Relaxed structures: Cd5SeTe4

Films of Cd5SeTe4 with (100) faces were cut to different thicknesses. Each has the bulk's composition, and bare surfaces. Indices refer to the conventional cell of the ordered crystal (I-4m2). On the cubic axes of the simpler crystal in which Se and Te aren't told apart, (100) is of the type {110}. The in-plane lattice was held at the bulk's, and all atoms relaxed.

The (100) surface of Cd5SeTe4 (I-4m2), 4.5 Å film, relaxed in r2SCAN (VASP):
20
Lattice="4.5871 0 0 0 32.2325 0 0 0 15.272" pbc="T T F"
Te 0 1.347 6.138
Te 0 14.291 6.153
Te 0 20.699 6.231
Te 0 27.177 6.203
Se 0 7.793 6.503
Cd 2.294 13.13 7.239
Cd 2.294 25.982 7.236
Cd 2.294 0.219 7.261
Cd 2.294 19.568 7.346
Cd 2.294 6.782 7.363
Cd 0 3.452 7.926
Cd 0 22.899 7.909
Cd 0 9.865 8.036
Cd 0 16.336 8.011
Cd 0 29.247 8.033
Se 2.294 23.909 8.769
Te 2.294 4.583 9.041
Te 2.294 11.061 9.069
Te 2.294 17.463 9.134
Te 2.294 30.407 9.119

The (100) surface of Cd5SeTe4 (I-4m2), 4.5 Å film, relaxed in PBEsol (Quantum ESPRESSO):
20
Lattice="4.5482 0 0 0 31.9512 0 0 0 15.272" pbc="T T F"
Te 0 1.34 6.139
Te 0 14.17 6.15
Te 0 20.523 6.224
Te 0 26.942 6.205
Se 0 7.725 6.494
Cd 2.274 13.014 7.241
Cd 2.274 25.748 7.242
Cd 2.274 0.216 7.266
Cd 2.274 19.393 7.34
Cd 2.274 6.722 7.366
Cd 0 3.417 7.932
Cd 0 22.697 7.906
Cd 0 9.772 8.03
Cd 0 16.191 8.007
Cd 0 28.989 8.031
Se 2.274 23.701 8.778
Te 2.274 4.547 9.048
Te 2.274 10.967 9.067
Te 2.274 17.316 9.133
Te 2.274 30.146 9.122

The (100) surface of Cd5SeTe4 (I-4m2), 6.8 Å film, relaxed in r2SCAN (VASP):
30
Lattice="4.5871 0 0 0 32.2325 0 0 0 17.5441" pbc="T T F"
Te 0 21.125 6.243
Te 0 1.606 6.268
Te 0 14.538 6.265
Te 0 27.212 6.274
Se 0 8.016 6.442
Cd 2.294 19.737 6.945
Cd 2.294 0.214 6.961
Cd 2.294 6.833 6.963
Cd 2.294 13.145 6.953
Cd 2.294 25.845 7.002
Cd 0 2.95 8.772
Te 2.294 4.685 8.772
Cd 0 9.298 8.772
Te 2.294 11.019 8.772
Cd 0 15.878 8.772
Te 2.294 17.618 8.772
Cd 0 22.416 8.772
Se 2.294 23.908 8.772
Cd 0 28.573 8.772
Te 2.294 30.313 8.772
Cd 2.294 25.845 10.542
Cd 2.294 0.214 10.583
Cd 2.294 6.833 10.582
Cd 2.294 13.145 10.591
Cd 2.294 19.737 10.599
Se 0 8.016 11.102
Te 0 1.606 11.276
Te 0 14.538 11.279
Te 0 21.125 11.301
Te 0 27.212 11.27

The (100) surface of Cd5SeTe4 (I-4m2), 6.8 Å film, relaxed in PBEsol (Quantum ESPRESSO):
30
Lattice="4.5482 0 0 0 31.9512 0 0 0 17.5441" pbc="T T F"
Te 0 1.602 6.28
Te 0 14.42 6.277
Te 0 20.944 6.257
Te 0 26.988 6.287
Se 0 7.957 6.449
Cd 2.274 0.214 6.99
Cd 2.274 6.778 6.991
Cd 2.274 13.032 6.982
Cd 2.274 19.561 6.975
Cd 2.274 25.627 7.037
Cd 0 2.917 8.772
Te 2.274 4.632 8.772
Cd 0 9.205 8.772
Te 2.274 10.91 8.772
Cd 0 15.725 8.772
Te 2.274 17.445 8.772
Cd 0 22.209 8.772
Se 2.274 23.686 8.772
Cd 0 28.318 8.772
Te 2.274 30.037 8.772
Cd 2.274 25.627 10.507
Cd 2.274 0.214 10.554
Cd 2.274 6.778 10.553
Cd 2.274 13.032 10.562
Cd 2.274 19.561 10.569
Se 0 7.957 11.095
Te 0 1.602 11.264
Te 0 14.42 11.267
Te 0 20.944 11.287
Te 0 26.988 11.257

The (100) surface of Cd5SeTe4 (I-4m2), 9.1 Å film, relaxed in r2SCAN (VASP):
40
Lattice="4.5871 0 0 0 32.2325 0 0 0 19.8161" pbc="T T F"
Te 0 1.59 6.129
Te 0 14.488 6.179
Se 0 8.033 6.331
Te 0 21.124 6.262
Te 0 27.141 6.265
Cd 2.294 0.309 7.03
Cd 2.294 6.916 6.984
Cd 2.294 13.184 7.048
Cd 2.294 19.809 7.127
Cd 2.294 25.909 7.24
Cd 0 3.102 8.49
Cd 0 28.777 8.539
Cd 0 9.404 8.573
Cd 0 15.975 8.556
Cd 0 22.543 8.682
Te 2.294 4.771 8.768
Te 2.294 11.065 8.85
Te 2.294 17.646 8.886
Te 2.294 30.447 8.859
Se 2.294 23.978 8.997
Se 0 7.861 10.819
Te 0 1.53 10.93
Te 0 14.331 10.957
Te 0 20.887 11.049
Te 0 27.181 10.966
Cd 2.294 6.427 11.134
Cd 2.294 25.52 11.243
Cd 2.294 12.66 11.277
Cd 2.294 19.218 11.326
Cd 2.294 32.091 11.26
Cd 0 9.792 12.576
Cd 0 3.692 12.689
Cd 0 16.425 12.786
Cd 0 23.033 12.832
Cd 0 29.3 12.768
Se 2.294 24.149 13.485
Te 2.294 5.008 13.554
Te 2.294 11.024 13.551
Te 2.294 30.604 13.637
Te 2.294 17.706 13.687

The (100) surface of Cd5SeTe4 (I-4m2), 9.1 Å film, relaxed in PBEsol (Quantum ESPRESSO):
40
Lattice="4.5482 0 0 0 31.9512 0 0 0 19.8161" pbc="T T F"
Te 0 1.589 6.156
Te 0 14.358 6.199
Te 0 20.936 6.274
Te 0 26.918 6.286
Se 0 7.969 6.36
Cd 2.274 6.859 7.031
Cd 2.274 0.315 7.071
Cd 2.274 13.063 7.086
Cd 2.274 19.631 7.156
Cd 2.274 25.693 7.275
Cd 0 3.073 8.51
Cd 0 28.532 8.549
Cd 0 9.314 8.596
Cd 0 15.832 8.561
Cd 0 22.341 8.678
Te 2.274 4.723 8.798
Te 2.274 10.962 8.878
Te 2.274 17.484 8.9
Te 2.274 30.182 8.882
Se 2.274 23.76 8.998
Se 0 7.785 10.818
Te 0 1.508 10.916
Te 0 14.207 10.934
Te 0 26.938 10.938
Te 0 20.699 11.019
Cd 2.274 6.366 11.138
Cd 2.274 25.29 11.22
Cd 2.274 12.557 11.267
Cd 2.274 19.048 11.306
Cd 2.274 31.808 11.256
Cd 0 9.718 12.541
Cd 0 3.656 12.66
Cd 0 16.29 12.745
Cd 0 29.038 12.73
Cd 0 22.835 12.785
Te 2.274 4.961 13.542
Te 2.274 10.943 13.53
Se 2.274 23.944 13.456
Te 2.274 30.334 13.617
Te 2.274 17.564 13.66
